Cs3La3S3Te2Se (Cm)

Cs3La3S3Te2Se was built from KLaSSe (R3m) by replacing 66.7% of the Se by Te in an ordered pattern, then replacing K by Cs.

How was it computed?
We optimised the atoms and lattice with plane-wave r2SCAN in our DFT code, keeping the symmetry. For comparison we relaxed it with the hybrid HSE06 (VASP) and PBEsol (our DFT code).

Computing times, on virtual CPUs of a shared AMD EPYC server
Method | k-points | One run
r2SCAN (our DFT code) | 4×4×4 | 3 min on 1 CPU
PBEsol (our DFT code) | 4×4×4 | 1.9 min on 1 CPU
r2SCAN+SOC (our DFT code) | 4×4×4 | 2.2 min on 4 CPUs
HISS (our DFT code) | 2×2×2 | 1.8 min on 1 CPU
HSE06 (VASP) | 2×2×2 | not given
One run is the wall time to compute the 12-atom cell from scratch, at fixed geometry with those k-points, plus any analysis of its bands, orbitals and charges, which differs between methods. Semilocal runs correct the energies, forces and stresses of HISS (our DFT code) and HSE06 (VASP) for a coarse k-mesh, and a single run's time leaves them out.

Spin-orbit coupling is left out of the properties listed below, though the crystal holds Te. The formation energy's elemental references include the S8 molecule. The HSE06 k-mesh is coarse, which can put its gap about 0.05 eV off.

Where are the atoms?
data_Cs3La3S3Te2Se
_symmetry_space_group_name_H-M 'Cm'
_symmetry_Int_Tables_number 8
_cell_length_a 7.784
_cell_length_b 13.478
_cell_length_c 8.833
_cell_angle_alpha 90
_cell_angle_beta 107.09
_cell_angle_gamma 90
loop_
_atom_site_label
_atom_site_fract_x
_atom_site_fract_y
_atom_site_fract_z
S1 0.104 0.3316 0.3086
S2 0.1001 0 0.3088
Cs1 0.3274 0.3419 0.0074
Cs2 0.3535 0 0.0051
Se1 0.5565 0 0.6708
Te1 0.0667 0.1669 0.6998
La1 0.3283 0.1628 0.474
La2 0.8176 0 0.4772

What is known of its stability?
At 0 K, r2SCAN finds no imaginary vibration at the zone centre.

What does the calculation predict?
Band gap (eV): r2SCAN gives 2.21, HSE06 gives 2.59, PBEsol gives 1.75
Formation energy (eV/atom): r2SCAN gives −2.019, HSE06 gives −1.918, PBEsol gives −1.729
Volume per atom (Å³): r2SCAN gives 36.90, HSE06 gives 36.67, PBEsol gives 35.20
Mean static permittivity: r2SCAN gives 12.6, PBEsol gives 13.5
Bulk modulus (GPa): PBEsol gives 34
Harmonic-mean hole mass (m_e): r2SCAN gives 0.77, HSE06 gives 0.68, PBEsol gives 0.67

In r2SCAN the gap is indirect.